Relaxed structures: Sn5Ge10Si

One point defect at a time was put into Sn5Ge10Si: Sn interstitial; Li interstitial. The perfect cell has 48 atoms. Its lattice was held, and the atoms relaxed.

Sn5Ge10Si (P3m1), relaxed in PBEsol:
{"group": "P3m1", "cell": {"a": 4.179, "c": 27.687}, "sites": [["Ge", "1a", 0, 0, 0.1747], ["Ge", "1a", 0, 0, 0.5793], ["Ge", "1b", "1/3", "2/3", 0.3468], ["Ge", "1b", "1/3", "2/3", 0.4364], ["Ge", "1b", "1/3", "2/3", 0.8082], ["Ge", "1c", "2/3", "1/3", 0.0441], ["Ge", "1c", "2/3", "1/3", 0.4631], ["Ge", "1c", "2/3", "1/3", 0.552], ["Ge", "1c", "2/3", "1/3", 0.6923], ["Ge", "1c", "2/3", "1/3", 0.7816], ["Si", "1a", 0, 0, 0.6674], ["Sn", "1a", 0, 0, 0.0789], ["Sn", "1b", "1/3", "2/3", 0.9041], ["Sn", "1c", "2/3", "1/3", 0.2098], ["Sn", "1c", "2/3", "1/3", 0.3115], ["Sn", "1c", "2/3", "1/3", 0.9498]]}

A neutral Li interstitial in Sn5Ge10Si (P3m1), 48-atom cell, relaxed in PBEsol:
{"group": "P3", "cell": {"a": 7.238, "c": 27.687}, "sites": [["Ge", "1a", 0, 0, 0.1782], ["Ge", "1a", 0, 0, 0.5768], ["Ge", "1b", "1/3", "2/3", 0.1709], ["Ge", "1b", "1/3", "2/3", 0.5775], ["Ge", "1c", "2/3", "1/3", 0.1745], ["Ge", "1c", "2/3", "1/3", 0.5772], ["Ge", "3d", 0.0002, 0.6664, 0.4615], ["Ge", "3d", 0.0003, 0.6665, 0.5503], ["Ge", "3d", 0.001, 0.6687, 0.7791], ["Ge", "3d", 0.0011, 0.3379, 0.8067], ["Ge", "3d", 0.3283, 0.3237, 0.0443], ["Ge", "3d", 0.3325, 0.0007, 0.3458], ["Ge", "3d", 0.3329, 0.3319, 0.6899], ["Ge", "3d", 0.333, 0.0002, 0.4352], ["Li", "1a", 0, 0, 0.8633], ["Si", "1a", 0, 0, 0.6649], ["Si", "1b", "1/3", "2/3", 0.6656], ["Si", "1c", "2/3", "1/3", 0.6652], ["Sn", "1a", 0, 0, 0.0837], ["Sn", "1b", "1/3", "2/3", 0.074], ["Sn", "1c", "2/3", "1/3", 0.0789], ["Sn", "3d", 0.0011, 0.6656, 0.3108], ["Sn", "3d", 0.003, 0.6636, 0.2093], ["Sn", "3d", 0.0584, 0.4281, 0.9022], ["Sn", "3d", 0.2824, 0.2407, 0.9505]]}
